Relaxed structures: Cu2ZnSnS2Se2

In Cu2ZnSnS2Se2, every Sn atom was replaced by Ti or Pb. Each began in the structure of Cu2ZnSnS2Se2, and the atoms and the lattice relaxed within its symmetry.

Cu2ZnSnS2Se2 (Fmm2), relaxed in r2SCAN (our DFT code):
{"group": "Fmm2", "cell": {"a": 7.794, "b": 7.878, "c": 11.151}, "sites": [["Cu", "8b", 0.25, 0.25, 0.0003], ["S", "8d", 0.2447, 0, 0.104], ["Se", "8c", 0, 0.2387, 0.371], ["Sn", "4a", 0, 0, 0.7354], ["Zn", "4a", 0, 0, 0.2287]]}

Cu2ZnSnS2Se2 (Fmm2), relaxed in BEEF-vdW (VASP):
{"group": "Fmm2", "cell": {"a": 7.936, "b": 8.032, "c": 11.376}, "sites": [["Cu", "8b", 0.25, 0.25, 0.0005], ["S", "8d", 0.2454, 0, 0.1044], ["Se", "8c", 0, 0.2389, 0.3705], ["Sn", "4a", 0, 0, 0.7355], ["Zn", "4a", 0, 0, 0.2286]]}

Cu2ZnSnS2Se2 (Fmm2), relaxed in HSE06 (our DFT code):
{"group": "Fmm2", "cell": {"a": 7.82, "b": 7.924, "c": 11.24}, "sites": [["Cu", "8b", 0.25, 0.25, 0.4998], ["S", "8d", 0.2479, 0, 0.1067], ["Se", "8c", 0, 0.2413, 0.3686], ["Sn", "4a", 0, 0, 0.7357], ["Zn", "4a", 0, 0, 0.2291]]}

Cu2ZnSnS2Se2 (Fmm2), relaxed in CAM-B3LYP (VASP):
{"group": "Fmm2", "cell": {"a": 7.829, "b": 7.943, "c": 11.312}, "sites": [["Cu", "8b", 0.25, 0.25, 0.4992], ["S", "8d", 0.2487, 0, 0.1087], ["Se", "8c", 0, 0.2424, 0.3666], ["Sn", "4a", 0, 0, 0.7359], ["Zn", "4a", 0, 0, 0.2298]]}

Cu2ZnSnS2Se2 (Fmm2), relaxed in LDA (SIESTA):
{"group": "Fmm2", "cell": {"a": 7.725, "b": 7.821, "c": 11.054}, "sites": [["Cu", "8b", 0.25, 0.25, 0.0023], ["S", "8d", 0.2426, 0, 0.1012], ["Se", "8c", 0, 0.2359, 0.3728], ["Sn", "4a", 0, 0, 0.7351], ["Zn", "4a", 0, 0, 0.227]]}

Cu2ZnTiS2Se2 (Fmm2), relaxed in PBEsol (our DFT code):
{"group": "Fmm2", "cell": {"a": 7.701, "b": 7.702, "c": 10.674}, "sites": [["Cu", "8b", 0.25, 0.25, 0.0018], ["S", "8d", 0.2483, 0, 0.1094], ["Se", "8c", 0, 0.2419, 0.8667], ["Ti", "4a", 0, 0, 0.7246], ["Zn", "4a", 0, 0, 0.2345]]}

Cu2ZnTiS2Se2 (Fmm2), relaxed in BEEF-vdW (VASP):
{"group": "Fmm2", "cell": {"a": 7.853, "b": 7.891, "c": 11.024}, "sites": [["Cu", "8b", 0.25, 0.25, 0.0017], ["S", "8d", 0.2474, 0, 0.6116], ["Se", "8c", 0, 0.2412, 0.8639], ["Ti", "4a", 0, 0, 0.727], ["Zn", "4a", 0, 0, 0.2335]]}

Cu2ZnTiS2Se2 (Fmm2), relaxed in CAM-B3LYP (VASP):
{"group": "Fmm2", "cell": {"a": 7.784, "b": 7.832, "c": 11.015}, "sites": [["Cu", "8b", 0.25, 0.25, 0.0002], ["S", "8d", 0.2448, 0, 0.6145], ["Se", "8c", 0, 0.2415, 0.8614], ["Ti", "4a", 0, 0, 0.7293], ["Zn", "4a", 0, 0, 0.2333]]}

Cu2ZnTiS2Se2 (Fmm2), relaxed in LDA (SIESTA):
{"group": "Fmm2", "cell": {"a": 7.649, "b": 7.701, "c": 10.67}, "sites": [["Cu", "8b", 0.25, 0.25, 0.0041], ["S", "8d", 0.249, 0, 0.1089], ["Se", "8c", 0, 0.2408, 0.8655], ["Ti", "4a", 0, 0, 0.7242], ["Zn", "4a", 0, 0, 0.2336]]}

Cu2ZnPbS2Se2 (Fmm2), relaxed in PBEsol (our DFT code):
{"group": "Fmm2", "cell": {"a": 7.918, "b": 7.918, "c": 11.09}, "sites": [["Cu", "8b", 0.25, 0.25, 0.0012], ["Pb", "4a", 0, 0, 0.2632], ["S", "8c", 0, 0.2307, 0.9026], ["Se", "8d", 0.2236, 0, 0.6207], ["Zn", "4a", 0, 0, 0.773]]}

Cu2ZnPbS2Se2 (Fmm2), relaxed in BEEF-vdW (VASP):
{"group": "Fmm2", "cell": {"a": 8.132, "b": 8.156, "c": 11.386}, "sites": [["Cu", "8b", 0.25, 0.25, 0.499], ["Pb", "4a", 0, 0, 0.7371], ["S", "8d", 0.2313, 0, 0.0989], ["Se", "8c", 0, 0.2244, 0.3776], ["Zn", "4a", 0, 0, 0.2268]]}

Cu2ZnPbS2Se2 (Fmm2), relaxed in r2SCAN+SOC (our DFT code):
{"group": "Fmm2", "cell": {"a": 7.953, "b": 7.976, "c": 11.177}, "sites": [["Cu", "8b", 0.25, 0.25, 0.4991], ["Pb", "4a", 0, 0, 0.7369], ["S", "8d", 0.2326, 0, 0.0989], ["Se", "8c", 0, 0.2265, 0.3772], ["Zn", "4a", 0, 0, 0.2276]]}

Cu2ZnPbS2Se2 (Fmm2), relaxed in HSE06 (our DFT code):
{"group": "Fmm2", "cell": {"a": 7.92, "b": 8.009, "c": 11.292}, "sites": [["Cu", "8b", 0.25, 0.25, 0.4995], ["Pb", "4a", 0, 0, 0.7379], ["S", "8d", 0.2401, 0, 0.1026], ["Se", "8c", 0, 0.2317, 0.3728], ["Zn", "4a", 0, 0, 0.2272]]}

Cu2ZnPbS2Se2 (Fmm2), relaxed in LDA (SIESTA):
{"group": "Fmm2", "cell": {"a": 7.895, "b": 7.911, "c": 11.078}, "sites": [["Cu", "8b", 0.25, 0.25, 0.0008], ["Pb", "4a", 0, 0, 0.7359], ["S", "8d", 0.2305, 0, 0.0967], ["Se", "8c", 0, 0.2239, 0.3789], ["Zn", "4a", 0, 0, 0.2263]]}
